Relaxed structures: Cu2HgSiSe2Te2

Films of Cu2HgSiSe2Te2 with (110) faces were cut to different thicknesses. Each has the bulk's composition, and bare surfaces. Indices refer to the conventional cell of the ordered crystal (Fmm2). The in-plane lattice was held at the bulk's, and all atoms relaxed.

The (110) surface of Cu2HgSiSe2Te2 (Fmm2), 5.9 Å film, relaxed in r2SCAN:
16
Lattice="11.2931 0 0 0 5.9845 0 0 0 18.6529" pbc="T T F"
Se 9.394 4.593 6.385
Te 6.495 1.956 6.913
Si 8.458 3.269 7.879
Cu 10.66 5.801 7.908
Hg 4.35 3.575 7.952
Te 1.738 4.661 8.658
Cu 6.252 0.302 8.825
Se 9.935 1.818 8.922
Se 4.288 1.227 9.731
Cu 0.605 2.742 9.828
Te 7.384 4.368 9.995
Cu 5.013 3.228 10.745
Hg 9.996 5.454 10.701
Si 2.812 5.76 10.774
Te 0.849 1.088 11.74
Se 3.748 4.436 12.268

The (110) surface of Cu2HgSiSe2Te2 (Fmm2), 5.9 Å film, relaxed in PBEsol:
16
Lattice="11.2462 0 0 0 5.9219 0 0 0 18.6529" pbc="T T F"
Se 9.33 4.56 6.433
Te 6.46 1.889 6.913
Si 8.398 3.187 7.911
Hg 4.516 3.755 8.026
Cu 10.653 5.682 7.95
Te 1.714 4.626 8.653
Cu 6.108 0.208 8.779
Se 9.864 1.731 8.984
Se 4.241 1.282 9.669
Cu 0.485 2.804 9.874
Te 7.338 4.309 10
Hg 10.139 5.179 10.627
Cu 5.03 3.252 10.703
Si 2.775 5.748 10.742
Te 0.837 1.124 11.74
Se 3.707 4.374 12.22

The (110) surface of Cu2HgSiSe2Te2 (Fmm2), 8.9 Å film, relaxed in r2SCAN:
24
Lattice="11.2931 0 0 0 5.9845 0 0 0 21.6138" pbc="T T F"
Te 7.636 1.395 6.413
Se 10.164 4.412 6.718
Hg 1.249 1.942 7.122
Si 8.897 2.96 7.877
Cu 6.26 0.547 8.271
Cu 11.151 5.846 8.284
Te 7.015 4.27 9.146
Te 1.767 4.558 9.31
Se 4.408 1.428 9.416
Se 10.152 1.699 9.438
Si 3.231 0.035 10.807
Hg 8.406 0.035 10.807
Cu 0.362 3.027 10.807
Cu 5.507 3.027 10.807
Se 10.152 4.356 12.176
Se 4.408 4.626 12.197
Te 1.767 1.496 12.304
Te 7.015 1.784 12.468
Cu 11.151 0.208 13.33
Cu 6.26 5.507 13.342
Si 8.897 3.094 13.737
Hg 1.249 4.112 14.492
Se 10.164 1.642 14.895
Te 7.636 4.659 15.201

The (110) surface of Cu2HgSiSe2Te2 (Fmm2), 8.9 Å film, relaxed in PBEsol:
24
Lattice="11.2462 0 0 0 5.9219 0 0 0 21.6138" pbc="T T F"
Te 7.725 1.275 6.446
Se 10.208 4.335 6.805
Hg 1.09 2.148 7.447
Si 8.859 2.892 7.935
Cu 6.312 0.579 8.336
Cu 11.11 5.807 8.374
Te 6.931 4.183 9.099
Te 1.769 4.52 9.342
Se 4.409 1.437 9.374
Se 10.062 1.646 9.543
Si 3.306 0.034 10.807
Hg 8.203 0.034 10.807
Cu 0.346 2.995 10.807
Cu 5.462 2.995 10.807
Se 10.062 4.344 12.071
Se 4.409 4.554 12.24
Te 1.769 1.47 12.272
Te 6.931 1.808 12.515
Cu 11.11 0.184 13.24
Cu 6.312 5.412 13.278
Si 8.859 3.098 13.679
Hg 1.09 3.843 14.167
Se 10.208 1.656 14.809
Te 7.725 4.716 15.167

The (110) surface of Cu2HgSiSe2Te2 (Fmm2), 11.8 Å film, relaxed in r2SCAN:
32
Lattice="11.2931 0 0 0 5.9845 0 0 0 24.5746" pbc="T T F"
Te 7.295 1.376 6.426
Hg 4.342 4.739 6.529
Se 9.764 4.498 6.696
Si 8.617 2.949 7.834
Cu 5.859 0.334 8.158
Cu 10.779 5.644 8.432
Se 10.064 1.745 9.29
Te 6.892 4.264 9.286
Te 1.578 4.5 9.259
Se 4.209 1.407 9.485
Hg 8.489 0.044 10.727
Cu 0.04 3.173 10.777
Si 2.971 5.966 10.767
Cu 5.414 2.947 10.865
Te 1.326 1.408 12.135
Se 4.338 4.674 12.167
Te 6.973 1.671 12.439
Se 9.985 4.39 12.408
Cu 11.06 0.132 13.71
Hg 2.842 3.035 13.848
Si 8.618 3.098 13.807
Cu 5.687 5.891 13.798
Se 9.855 1.672 15.09
Se 4.417 1.334 15.284
Te 7.225 4.564 15.315
Te 1.246 4.8 15.288
Cu 5.132 3.419 16.143
Cu 0.213 2.745 16.416
Si 2.971 0.13 16.74
Se 4.117 4.566 17.878
Hg 9.989 4.324 18.045
Te 1.649 1.703 18.148

The (110) surface of Cu2HgSiSe2Te2 (Fmm2), 11.8 Å film, relaxed in PBEsol:
32
Lattice="11.2462 0 0 0 5.9219 0 0 0 24.5746" pbc="T T F"
Te 7.472 1.118 6.554
Hg 4.214 4.771 6.707
Se 9.527 4.699 6.807
Si 8.556 2.943 7.943
Cu 5.855 0.311 8.245
Cu 10.753 5.597 8.55
Te 1.6 4.436 9.24
Se 10.075 1.781 9.334
Te 6.814 4.192 9.367
Se 4.193 1.432 9.468
Hg 8.488 0.045 10.731
Cu 0.05 3.203 10.8
Si 2.965 5.914 10.763
Cu 5.375 2.861 10.925
Te 1.327 1.433 12.116
Se 4.334 4.602 12.167
Se 9.957 4.367 12.407
Te 6.95 1.614 12.458
Cu 10.998 0.186 13.65
Hg 2.864 3.002 13.844
Si 8.588 3.055 13.812
Cu 5.673 5.766 13.775
Se 9.816 1.615 15.107
Se 4.452 1.266 15.241
Te 1.191 4.777 15.207
Te 7.223 4.533 15.335
Cu 5.13 3.372 16.025
Cu 0.232 2.736 16.33
Si 2.933 0.104 16.632
Se 3.903 4.27 17.768
Hg 9.837 4.198 17.868
Te 1.849 1.929 18.02

The (110) surface of Cu2HgSiSe2Te2 (Fmm2), 14.8 Å film, relaxed in r2SCAN:
40
Lattice="11.2931 0 0 0 5.9845 0 0 0 27.5355" pbc="T T F"
Te 7.314 1.363 6.419
Hg 4.353 4.743 6.528
Se 9.776 4.488 6.693
Si 8.63 2.936 7.827
Cu 5.877 0.328 8.157
Cu 10.792 5.639 8.427
Te 1.598 4.485 9.229
Se 10.088 1.744 9.28
Te 6.901 4.247 9.278
Se 4.239 1.409 9.496
Hg 8.541 0 10.676
Si 2.982 5.952 10.736
Cu 0.073 3.166 10.771
Cu 5.443 2.945 10.891
Te 1.328 1.36 12.11
Se 4.33 4.678 12.17
Te 7.032 1.638 12.422
Se 10.043 4.373 12.44
Cu 5.541 0.052 13.768
Cu 11.2 0.052 13.768
Hg 2.778 3.044 13.768
Si 8.682 3.044 13.768
Se 10.043 1.716 15.095
Te 7.032 4.45 15.113
Se 4.33 1.411 15.365
Te 1.328 4.729 15.426
Cu 5.443 3.144 16.645
Si 2.982 0.137 16.8
Cu 0.073 2.923 16.765
Hg 8.541 0.105 16.86
Se 4.239 4.68 18.039
Te 1.598 1.603 18.307
Te 6.901 1.842 18.258
Se 10.088 4.345 18.255
Cu 10.792 0.45 19.108
Cu 5.877 5.761 19.378
Si 8.63 3.153 19.709
Se 9.776 1.601 20.842
Hg 4.353 1.345 21.008
Te 7.314 4.726 21.116

The (110) surface of Cu2HgSiSe2Te2 (Fmm2), 14.8 Å film, relaxed in PBEsol:
40
Lattice="11.2462 0 0 0 5.9219 0 0 0 27.5355" pbc="T T F"
Te 7.476 1.111 6.565
Hg 4.211 4.808 6.724
Se 9.535 4.681 6.82
Si 8.563 2.928 7.95
Cu 5.866 0.313 8.267
Cu 10.765 5.581 8.564
Te 1.622 4.414 9.223
Se 10.101 1.778 9.33
Te 6.825 4.185 9.38
Se 4.221 1.443 9.508
Si 2.973 5.898 10.748
Hg 8.564 5.91 10.703
Cu 0.085 3.19 10.807
Cu 5.391 2.885 10.976
Te 1.309 1.36 12.104
Se 4.315 4.625 12.204
Te 7.014 1.593 12.427
Se 10.033 4.355 12.45
Cu 5.515 0.052 13.768
Cu 11.187 0.052 13.768
Hg 2.767 3.013 13.768
Si 8.647 3.013 13.768
Se 10.033 1.67 15.086
Te 7.014 4.432 15.108
Se 4.315 1.4 15.332
Te 1.309 4.665 15.432
Cu 5.391 3.14 16.56
Cu 0.085 2.836 16.728
Si 2.973 0.127 16.787
Hg 8.564 0.115 16.833
Se 4.221 4.582 18.028
Te 6.825 1.84 18.155
Se 10.101 4.247 18.205
Te 1.622 1.611 18.313
Cu 10.765 0.444 18.971
Cu 5.866 5.712 19.269
Si 8.563 3.097 19.586
Se 9.535 1.344 20.716
Hg 4.211 1.217 20.811
Te 7.476 4.914 20.97
